Relaxed structures: Nb2Cr2CN

In Nb2Cr2CN, one N atom in 4 was replaced by O, F or Cl. All runs used one cell of 24 atoms, in which the atoms and the lattice relaxed.

O substituting for N in Nb2Cr2CN (P4mm), 1 in 4, relaxed in PBEsol:
{"group": "I4mm", "cell": {"a": 6.072, "c": 14.48}, "sites": [["C", "8c", 0.249, 0.249, 0.9291], ["Cr", "2a", 0, 0, 0.2083], ["Cr", "2a", 0, 0, 0.7089], ["Cr", "4b", 0, 0.5, 0.2092], ["Cr", "8c", 0.2479, 0.2479, 0.2904], ["N", "2a", 0, 0, 0.5717], ["N", "4b", 0, 0.5, 0.0735], ["Nb", "2a", 0, 0, 0.4149], ["Nb", "2a", 0, 0, 0.9085], ["Nb", "4b", 0, 0.5, 0.4182], ["Nb", "8c", 0.2437, 0.2437, 0.5842], ["O", "2a", 0, 0, 0.0711]]}

F substituting for N in Nb2Cr2CN (P4mm), 1 in 4, relaxed in PBEsol:
{"group": "I4mm", "cell": {"a": 6.104, "c": 14.5}, "sites": [["C", "8c", 0.2474, 0.2474, 0.9295], ["Cr", "2a", 0, 0, 0.2124], ["Cr", "2a", 0, 0, 0.7091], ["Cr", "4b", 0, 0.5, 0.2094], ["Cr", "8c", 0.2438, 0.2438, 0.2906], ["F", "2a", 0, 0, 0.0666], ["N", "2a", 0, 0, 0.5716], ["N", "4b", 0, 0.5, 0.0743], ["Nb", "2a", 0, 0, 0.4158], ["Nb", "2a", 0, 0, 0.8997], ["Nb", "4b", 0, 0.5, 0.4203], ["Nb", "8c", 0.2363, 0.2363, 0.5841]]}

Cl substituting for N in Nb2Cr2CN (P4mm), 1 in 4, relaxed in PBEsol:
{"group": "I4mm", "cell": {"a": 6.161, "c": 14.598}, "sites": [["C", "8c", 0.2484, 0.2484, 0.9283], ["Cl", "2a", 0, 0, 0.0612], ["Cr", "2a", 0, 0, 0.216], ["Cr", "2a", 0, 0, 0.7072], ["Cr", "4b", 0, 0.5, 0.2106], ["Cr", "8c", 0.2438, 0.2438, 0.2906], ["N", "2a", 0, 0, 0.569], ["N", "4b", 0, 0.5, 0.076], ["Nb", "2a", 0, 0, 0.4141], ["Nb", "2a", 0, 0, 0.8959], ["Nb", "4b", 0, 0.5, 0.4207], ["Nb", "8c", 0.2324, 0.2324, 0.5866]]}
